Computed properties of Ti2CoIr2CuGa2 (P-4m2)

This crystal was derived from Ti2MnIr2CuGa2 (P-4m2) by replacing Mn by Co.

Our DFT code relaxed the cell in r2SCAN, with our DFT code's soft PAW datasets, plane waves to 500 eV, Gaussian smearing of 0.1 eV. A copy was also relaxed with the hybrid HSE06 (our DFT code), PBEsol (our DFT code) and the machine-learned potential MACE-MPA-0.

Computing times, on virtual CPUs of a shared Intel Xeon server
Method | k-points | One run
r2SCAN (our DFT code) | 9×9×6 | 5.2 min on 6 CPUs
PBEsol (our DFT code) | 9×9×6 | 3.3 min on 2 CPUs
r2SCAN (our DFT code, second run) | 9×9×6 | 3.7 min on 4 CPUs
MGGAC (VASP) | 9×9×6 | not given
HSE06 (our DFT code) | 7×7×5 | 4.9 min on 12 CPUs
HISS (our DFT code) | 7×7×5 | 3.9 min on 16 CPUs
MACE-MPA-0 | n/a | under 1 s on 1 CPU
PBEsol+DMFT (w2dynamics) | 10×10×8 | not given
One run is the wall time to compute the 8-atom cell from scratch, at fixed geometry with those k-points, plus any analysis of its bands, orbitals and charges, which differs between methods. DMFT's k-points and times are for primitive cells, which can have fewer atoms, and one run covers its bands and all the iterations of its loop.

r2SCAN tends to overstate a metal's moments. HSE06 tends to make a metal's bands too wide and its moments too large, so a GGA is often nearer to measurement. The density of states is a broadened average over interpolated bands, and can be 20% or more from the value at the Fermi level itself. Bulk Ti2CoIr2CuGa2 was computed with parallel spins. At its relaxed geometry under PBEsol, the lower of two antiparallel starts ends about 20 meV per magnetic atom higher, and no other order was tried. That test may not hold for r2SCAN, which finds much larger moments.

Tetragonal, P-4m2 (No. 115), with a = 4.264 Å, c = 6.050 Å
Ti 2g (0, 1/2, 0.246)
Co 1a (0, 0, 0)
Cu 1c (1/2, 1/2, 1/2)
Ga 2g (1/2, 0, 0.249)
Ir 1b (1/2, 1/2, 0), 1d (0, 0, 1/2)

Property | r2SCAN | HSE06 | PBEsol | MACE-MPA-0
Formation energy (eV/atom) | −0.649 | −0.757 | −0.582 | −0.576
Spin moment per atom (μB) | 0.17 | 0.17 | 0.15 | n/a
Volume per atom (Å³) | 13.75 | 13.83 | 13.50 | 13.96
Bulk modulus (GPa) | n/a | n/a | 209 | 197
Density of states at E_F (states/eV per atom) | 0.54 | 0.43 | 0.58 | n/a
Shear modulus (GPa) | n/a | n/a | 59 | 40
Debye temperature from elasticity (K) | n/a | n/a | 321 | 267

It has no band gap in r2SCAN. It has none in HSE06 or HISS either. Dynamical mean-field theory (PBEsol+DMFT in w2dynamics; U = 7.3 eV and J = 0.88 eV on Co d; U = 3.7 eV and J = 0.57 eV on Ti d) describes the paramagnet at 600 K. Such results depend on U and J. The paramagnet is a metal whose quasiparticles are damped, so its mass enhancement is rough. It has a mass enhancement of 1.8 and unscreened d moments of up to 0.8 μB.

At 0 K, r2SCAN finds no imaginary vibration at the zone centre.